CsKTl2Se4 (I422)

CsKTl2Se4 was modelled from KTlSe2 (I4/mcm) by replacing 50% of the K by Cs in an ordered pattern.

The geometry is from HSE06 (VASP, 450 eV cutoff) under symmetry constraints. Single-point runs followed with mBJ+SOC (VASP). Values from r2SCAN (VASP) follow a separate relaxation.

Computing times, on virtual CPUs of a shared Intel Xeon server
Method | k-points | One run
HSE06 (VASP) | 2×2×2 | not given
r2SCAN (VASP) | 5×5×5 | not given
TASK (GPAW) | 5×5×5 | 5.1 min on 2 CPUs
mBJ+SOC (VASP) | 5×5×5 | not given
HSE03 (VASP) | 3×3×3 | not given
One run is the wall time to compute the 8-atom cell from scratch, at fixed geometry with those k-points, plus any analysis of its bands, orbitals and charges, which differs between methods. Semilocal runs correct the energies, forces and stresses of HSE06 (VASP) and HSE03 (VASP) for a coarse k-mesh, and a single run's time leaves them out.

The HSE06 k-mesh is coarse, which can put its gap about 0.1 eV off.

Property | HSE06 | r2SCAN | mBJ+SOC
Band gap (eV) | 2.03 | 1.40 | 1.72
Formation energy (eV/atom) | −0.736 | −0.798 | n/a
Volume per atom (Å³) | 32.96 | 32.54 | n/a
Bulk modulus (GPa) | 18 | 20 | n/a
Harmonic-mean electron mass (m_e) | n/a | 0.379 | n/a
Harmonic-mean hole mass (m_e) | n/a | 0.68 | n/a

In HSE06 the valence edge is mainly Se p; the conduction edge is mainly Se p and Tl s. All-electron PBEsol in the program FLEUR disagrees on the harmonic-mean electron mass, giving 0.222 m_e. Local-orbital LDA in the program SIESTA disagrees on the volume per atom, giving 29.68 Å³.

At 0 K, PBEsol in the program VASP finds no imaginary vibration at the zone centre. Its HSE06 energy of mixing from KTlSe2 and CsTlSe2 in the I4/mcm structure is +11 meV/atom.

{"space_group": "I422 (No. 97)", "abc_angstrom": [8.533, 8.533, 7.244], "angles": [90, 90, 90], "sites": [["Cs", "2a", 0, 0, 0], ["K", "2b", 0, 0, 0.5], ["Se", "8j", 0.1641, 0.3359, 0.25], ["Tl", "4c", 0, 0.5, 0]]}

Tl has 4 Se at 2.68 Å.